Orthorhombic MnTe5 from first principles

The starting structure is a calculated one from the Alexandria database (agm003198180).

Method
Structure relaxed by PBEsol in the program VASP. Also run on that structure: the hybrid HSE06 (VASP).

Computing times, on virtual CPUs of a shared Intel Xeon server
Method | k-points | One run
PBEsol (VASP) | 10×10×6 | not given
rMS-RPBEl (VASP) | 10×10×6 | not given
r2SCAN (VASP) | 10×10×6 | not given
HSE06 (VASP) | 8×8×6 | not given
PBEsol+DMFT (w2dynamics) | 10×6×10 | 11 min on 8 CPUs
One run is the wall time to compute the 6-atom cell from scratch, at fixed geometry with those k-points, plus any analysis of its bands, orbitals and charges, which differs between methods. HSE06 (VASP) takes its exact exchange from every second k-point along each axis. DMFT's k-points and times are for primitive cells, which can have fewer atoms, and one run covers its bands and all the iterations of its loop.

The formation energy's elemental references include antiferromagnetic fcc Mn. The anisotropy is the energy with the spins across an axis, as a mean over such directions, less that with them along it. Here that axis is the orthorhombic axis of 14.25 Å. It is the spin-orbit part alone, with no dipolar or shape energy, for a perfectly ordered crystal at 0 K, from the magnetic force theorem on a finer k-mesh than the one listed (in the first method, 17×17×11). In tests on 17 metals, PBEsol gave the measured sign for 16, but came within a factor of two for only 10. A semiconductor whose gap it closes can get the wrong sign, as MnTe did. HSE06 tends to make a metal's bands too wide and its moments too large, so a GGA is often nearer to measurement. Bulk MnTe5 was computed with parallel spins. At its relaxed geometry under rev-vdW-DF2, one antiparallel start ends about 20 meV per magnetic atom lower, so the moment, gap and stability given are not the ground state's.

Structure
The crystal is orthorhombic (Cmmm). Its primitive cell in extended XYZ format, in Å:
6
Lattice="2.0039 -7.1232 0 2.0039 7.1232 0 0 0 6.0735" pbc="T T T"
Mn 0 0 0
Te 0 0 3.037
Te 2.004 -1.878 0
Te 2.004 1.878 0
Te 2.004 -2.255 3.037
Te 2.004 2.255 3.037

Properties
Property | PBEsol | HSE06
Formation energy (eV/atom) | 0.005 | n/a
Spin moment per atom (μB) | 0.63 | 0.70
Volume per atom (Å³) | 28.90 | n/a
Magnetocrystalline anisotropy (positive for an easy axis), in meV/atom | 0.069 | n/a

It has no band gap in PBEsol, and the states at the Fermi level are mainly Te p and Mn d. It has none in HSE06 either. With levels on about a quarter more k-points along each axis than its usual fine mesh, PBEsol gives a magnetocrystalline anisotropy (positive for an easy axis) of 0.050 meV/atom. r2SCAN in the program VASP disagrees on the volume per atom, giving 31.96 Å³. The machine-learned potential SevenNet-0 has no result, as it relaxes the crystal to another structure. Dynamical mean-field theory (PBEsol+DMFT in w2dynamics; U = 6 eV and J = 0.76 eV on Mn d; a static U of 2 eV on Te p) describes the paramagnet at 600 K. Such results depend on U and J, and some true Mott insulators stay metals. The paramagnet is a bad metal, in which d electrons of Mn scatter too strongly to form quasiparticles, so it has no mass enhancement. It has unscreened d moments of up to 3.7 μB.